Relaxed structures: Sr2Ir3O8

In Sr2Ir3O8, one O atom in 16 (site 3 of 3) was replaced by N or S. All runs used one cell of 26 atoms, in which the atoms and the lattice relaxed.

Sr2Ir3O8 (C2/m), spin-polarized, relaxed in r2SCAN:
{"group": "C2/m", "cell": {"a": 11.353, "b": 6.36, "c": 5.389, "beta": 110.78}, "sites": [["Ir", "2a", 0, 0, 0], ["Ir", "4h", 0, 0.2544, 0.5], ["O", "4i", 0.0922, 0, 0.4094], ["O", "4i", 0.0984, 0.5, 0.4593], ["O", "8j", 0.0972, 0.2181, 0.8874], ["Sr", "4i", 0.2194, 0.5, 0.1673]]}

Sr2Ir3O8 (C2/m), spin-polarized, relaxed in PBEsol:
{"group": "C2/m", "cell": {"a": 11.201, "b": 6.371, "c": 5.382, "beta": 111.08}, "sites": [["Ir", "2a", 0, 0, 0], ["Ir", "4h", 0, 0.2543, 0.5], ["O", "4i", 0.091, 0, 0.409], ["O", "4i", 0.0983, 0.5, 0.4574], ["O", "8j", 0.0975, 0.2172, 0.8863], ["Sr", "4i", 0.2188, 0.5, 0.1661]]}

N substituting for O (site 3 of 3) in Sr2Ir3O8 (C2/m), 1 in 16, spin-polarized, relaxed in r2SCAN:
26
Lattice="0.0012 -6.3898 0.007 5.6971 3.1939 0.0233 1.8434 -3.2063 10.0308" pbc="T T T"
Ir 0.028 -6.364 0.016
O 4.376 -1.819 0.614
O 4.389 1.848 0.572
Sr 2.192 -3.17 0.848
O 5.994 -3.166 2.094
O 5.933 0.024 2.333
Ir 4.752 1.584 2.5
Ir 4.761 -1.536 2.597
O 3.509 -0.008 2.619
O 3.528 -3.212 2.971
Sr 1.634 -6.462 4.171
N 4.934 -1.866 4.41
O 5.081 -4.667 4.492
Ir 3.808 -3.209 5.033
O 2.4 -4.636 5.569
O 2.388 -1.857 5.603
Sr 5.977 -0.021 5.898
O 4.032 -3.196 7.089
O 3.99 -6.405 7.295
Ir 2.815 -7.955 7.535
Ir 2.8 -4.822 7.527
O 1.622 -6.371 7.772
O 1.594 -3.186 7.992
Sr 5.364 -3.198 9.255
O 3.179 -8.175 9.496
O 3.193 -4.572 9.47

N substituting for O (site 3 of 3) in Sr2Ir3O8 (C2/m), 1 in 16, spin-polarized, relaxed in PBEsol:
26
Lattice="-0.0007 -6.3901 0.0141 5.6209 3.1957 -0.0043 1.7751 -3.217 10.0075" pbc="T T T"
Ir 0.017 -6.378 0.024
O 4.325 1.83 0.548
O 4.311 -1.82 0.609
Sr 2.152 -3.18 0.831
O 5.887 -3.168 2.068
O 5.839 0.021 2.285
Ir 4.663 1.598 2.485
Ir 4.677 -1.524 2.568
O 3.449 0.011 2.628
O 3.456 -3.194 2.96
Sr 1.571 -6.461 4.178
N 4.876 -1.865 4.38
O 4.995 -4.666 4.468
Ir 3.738 -3.208 5.01
O 2.332 -4.623 5.557
O 2.34 -1.862 5.589
Sr 5.868 -0.027 5.856
O 3.948 -3.2 7.058
O 3.901 -6.403 7.264
Ir 2.746 -7.967 7.528
Ir 2.743 -4.832 7.495
O 1.57 -6.4 7.758
O 1.559 -3.205 7.974
Sr 5.261 -3.221 9.213
O 3.111 -4.585 9.437
O 3.104 -8.207 9.459

S substituting for O (site 3 of 3) in Sr2Ir3O8 (C2/m), 1 in 16, spin-polarized, relaxed in r2SCAN:
26
Lattice="-0.081 -6.3655 0.0766 5.8076 3.2508 -0.0661 1.7308 -3.2803 10.2038" pbc="T T T"
O 4.361 -1.781 0.487
O 4.423 1.9 0.462
Sr 2.165 -3.161 0.859
O 5.956 -3.112 2.052
O 5.931 0.093 2.099
Ir 4.787 1.654 2.404
Ir 4.748 -1.463 2.475
O 3.536 0.134 2.516
O 3.506 -3.101 3.025
Sr 1.683 -6.546 4.203
O 5.149 -4.52 4.382
S 5.092 -1.487 4.714
Ir 3.744 -3.264 5.133
O 2.609 -4.872 5.694
O 2.316 -2 5.77
Sr 5.659 -5.562 6.455
O 3.98 -3.412 7.218
O 3.876 -6.593 7.627
Ir 2.689 -4.993 7.672
Ir 2.756 -1.751 7.682
O 1.451 -6.533 7.921
O 1.504 -3.34 8.111
Sr 5.292 -3.207 9.397
O 3.018 -4.7 9.612
O 2.993 -8.305 9.736
Ir 7.531 -0.048 10.11

S substituting for O (site 3 of 3) in Sr2Ir3O8 (C2/m), 1 in 16, spin-polarized, relaxed in PBEsol (doubtful):
26
Lattice="-0.1094 -6.3772 0.0899 5.7429 3.2833 -0.0912 1.6593 -3.2996 10.1673" pbc="T T T"
O 4.373 1.923 0.439
O 4.286 -1.784 0.496
Sr 2.111 -3.159 0.861
O 5.841 -3.107 2.035
O 5.833 0.09 2.062
Ir 4.716 1.67 2.374
Ir 4.656 -1.451 2.465
O 3.473 0.146 2.499
O 3.443 -3.089 3.017
Sr 1.613 -6.546 4.202
O 5.038 -4.496 4.359
S 4.998 -1.481 4.696
Ir 3.652 -3.258 5.11
O 2.464 -4.825 5.67
O 2.259 -1.97 5.748
Sr 5.555 -5.579 6.398
O 3.885 -3.407 7.181
O 3.766 -6.599 7.549
Ir 2.626 -5.002 7.621
Ir 2.688 -1.753 7.669
O 1.387 -6.549 7.917
O 1.47 -3.359 8.09
Sr 5.19 -3.231 9.364
O 2.946 -4.725 9.564
O 2.891 -8.341 9.713
Ir 1.662 -3.337 10.145
